Relaxed structures: InAlPAs

One point defect at a time was put into InAlPAs: Al vacancy (next to 3 As and 1 P); P vacancy (next to 3 Al and 1 In). The perfect cell has 32 atoms. Its lattice was held, and the atoms relaxed.

InAlPAs (P1), relaxed in r2SCAN (VASP):
32
Lattice="-5.5454 -2.0433 -6.9786 -6.7751 6.1299 -0.0021 8.0047 2.0433 -6.9744" pbc="T T T"
In 2.44 0 -13.915
As -3.587 4.087 -12.494
Al -1.153 4.087 -12.177
P -0.551 2.043 -11.012
Al 1.772 2.043 -10.508
Al -5.003 4.086 -10.51
As -4.422 2.043 -9.286
As 2.354 4.086 -9.284
As -4.422 6.13 -9.286
In -1.839 2.044 -8.758
In -8.615 4.087 -8.76
In -1.839 6.13 -8.758
P -1.309 0 -7.319
P -8.084 2.044 -7.322
P 5.466 2.044 -7.317
P -1.309 4.087 -7.319
In 1.211 0 -6.939
In -5.565 2.044 -6.941
In 1.211 4.087 -6.939
As -4.817 0 -5.518
As 1.958 2.043 -5.516
As -4.817 4.087 -5.518
Al -2.383 0 -5.201
Al 4.392 2.043 -5.198
Al -2.383 4.087 -5.201
P -1.781 2.043 -4.035
P -8.556 4.086 -4.037
P -1.781 6.13 -4.035
Al 0.542 2.043 -3.532
Al -6.233 4.086 -3.534
As -5.651 6.13 -2.309
In -3.069 2.044 -1.782

InAlPAs (P1), relaxed in PBEsol (GPAW):
32
Lattice="-5.5319 -2.041 -6.9495 -6.762 6.123 0.0006 7.9921 2.041 -6.9507" pbc="T T T"
In 2.438 0 -13.862
As -3.58 4.082 -12.452
Al -1.145 4.082 -12.131
P -0.554 2.041 -10.964
Al 1.77 2.04 -10.464
Al -4.992 4.081 -10.463
As -4.401 2.04 -9.239
As 2.361 4.081 -9.24
As -4.401 6.122 -9.239
In -1.829 2.041 -8.723
In -8.591 4.082 -8.722
In -1.829 6.123 -8.723
P -1.298 0 -7.301
P -8.06 2.041 -7.3
P 5.464 2.041 -7.302
P -1.298 4.082 -7.301
In 1.208 0 -6.912
In -5.554 2.041 -6.912
In 1.208 4.082 -6.912
As -4.81 0 -5.502
As 1.952 2.041 -5.502
As -4.81 4.082 -5.502
Al -2.375 0 -5.181
Al 4.387 2.041 -5.181
Al -2.375 4.082 -5.181
P -1.784 2.041 -4.014
P -8.546 4.082 -4.013
P -1.784 6.123 -4.014
Al 0.54 2.04 -3.514
Al -6.222 4.081 -3.513
As -5.631 6.122 -2.289
In -3.059 2.041 -1.773

A neutral Al vacancy (next to 3 As and 1 P) in InAlPAs (P1), 32-atom cell, relaxed in r2SCAN (VASP):
31
Lattice="-5.5454 -2.0433 -6.9786 -6.7751 6.1299 -0.0021 8.0047 2.0433 -6.9744" pbc="T T T"
As -3.59 4.086 -12.544
Al -1.136 4.119 -12.158
P -0.551 2.043 -11.005
Al 1.781 2.039 -10.494
Al -4.995 4.092 -10.52
As 2.353 4.228 -9.517
As -4.423 2.072 -9.216
As -4.449 6.106 -9.209
In -8.644 4.089 -8.766
In -1.84 6.127 -8.789
In -1.823 2.041 -8.742
P -1.304 -0.012 -7.297
P -8.083 2.043 -7.318
P 5.476 2.039 -7.337
P -1.333 4.097 -7.306
In 1.23 4.119 -7.101
In -5.578 2.117 -6.819
In -5.575 6.058 -6.81
As -4.815 -0.054 -5.551
As 1.965 2.099 -5.554
Al -2.361 -0.039 -5.163
Al 4.415 2.049 -5.207
Al -2.391 4.08 -5.154
As -4.898 4.086 -5.145
P -1.759 2.036 -4.026
P -8.564 4.076 -4.005
P -1.771 6.139 -4.031
Al 0.565 2.052 -3.512
As -5.629 5.996 -2.545
In -3.112 2.041 -1.8
In -6.757 6.1 -0.138

A neutral Al vacancy (next to 3 As and 1 P) in InAlPAs (P1), 32-atom cell, relaxed in PBEsol (GPAW):
31
Lattice="-5.5319 -2.041 -6.9495 -6.762 6.123 0.0006 7.9921 2.041 -6.9507" pbc="T T T"
As -3.574 4.09 -12.507
Al -1.115 4.133 -12.1
P -0.55 2.046 -10.954
Al -4.981 4.086 -10.477
Al 1.786 2.063 -10.443
As 2.335 4.308 -9.521
As -4.404 2.062 -9.162
As -4.423 6.106 -9.161
In -1.817 6.118 -8.772
In -1.809 2.039 -8.703
In -8.637 4.08 -8.73
P -1.296 -0.021 -7.278
P -8.061 2.039 -7.295
P 5.468 2.04 -7.329
P -1.328 4.096 -7.281
In 1.228 4.121 -7.087
In -5.567 2.126 -6.775
In -5.56 6.028 -6.775
As -4.802 -0.062 -5.537
As 1.955 2.095 -5.55
Al 4.41 2.049 -5.191
Al -2.342 -0.058 -5.13
Al -2.413 4.075 -5.129
As -4.943 4.081 -5.037
P -1.765 2.031 -4.005
P -8.446 4.071 -3.959
P -1.778 6.13 -4.009
Al 0.565 2.03 -3.492
As -5.624 5.912 -2.582
In -3.126 2.041 -1.797
In -6.746 6.093 -0.162

A neutral P vacancy (next to 3 Al and 1 In) in InAlPAs (P1), 32-atom cell, spin-polarized, relaxed in r2SCAN (VASP):
31
Lattice="-5.5454 -2.0433 -6.9786 -6.7751 6.1299 -0.0021 8.0047 2.0433 -6.9744" pbc="T T T"
As -3.642 4.091 -12.514
Al -1.302 3.593 -12.42
P -0.5 1.935 -10.979
Al 1.858 2.06 -10.487
Al -4.98 4.128 -10.457
As 2.22 4.21 -9.339
As -4.204 6.156 -9.303
As -4.413 2.079 -9.242
In -1.453 6.109 -9.001
In -8.66 4.09 -8.75
In -1.837 2.067 -8.721
P -1.23 0.003 -7.356
P -8.043 2.027 -7.321
P 5.451 2.031 -7.338
P -1.383 4.119 -7.283
In 1.135 4.032 -6.958
In -5.461 6.1 -7.002
In -5.581 -1.948 -6.917
In -5.49 2.036 -6.853
As 1.948 2.032 -5.507
As -4.642 -0.017 -5.448
As -4.977 4.119 -5.386
Al -2.143 0.044 -5.165
Al 4.385 1.976 -5.215
Al -2.477 4.115 -5.161
P -1.785 2.117 -4.003
P -1.775 6.123 -3.998
Al 0.538 2.099 -3.502
Al -6.724 4.271 -3.525
As -5.71 6.165 -2.296
In -3.165 2.03 -1.806

A neutral P vacancy (next to 3 Al and 1 In) in InAlPAs (P1), 32-atom cell, spin-polarized, relaxed in PBEsol (GPAW):
31
Lattice="-5.5319 -2.041 -6.9495 -6.762 6.123 0.0006 7.9921 2.041 -6.9507" pbc="T T T"
As -3.647 4.093 -12.482
Al -1.291 3.612 -12.349
P -0.5 1.922 -10.921
Al 1.859 2.082 -10.451
Al -4.969 4.128 -10.415
As 2.201 4.26 -9.333
As -4.193 6.163 -9.265
As -4.385 2.081 -9.193
In -1.486 6.103 -8.952
In -1.819 2.048 -8.673
In -8.63 4.073 -8.706
P -1.217 -0.018 -7.312
P -7.999 2.02 -7.287
P 5.44 2.038 -7.334
P -1.37 4.115 -7.27
In 1.145 4.034 -6.953
In -5.445 6.081 -6.974
In -5.573 -1.93 -6.896
In -5.455 2.024 -6.814
As 1.936 2.03 -5.504
As -4.598 -0.029 -5.418
As -4.967 4.112 -5.355
Al 4.374 1.97 -5.202
Al -2.082 -0.035 -5.083
Al -2.469 4.097 -5.141
P -1.784 2.091 -3.981
P -1.777 6.107 -3.978
Al -6.787 4.319 -3.565
Al 0.54 2.098 -3.481
As -5.688 6.148 -2.286
In -3.175 2.048 -1.801
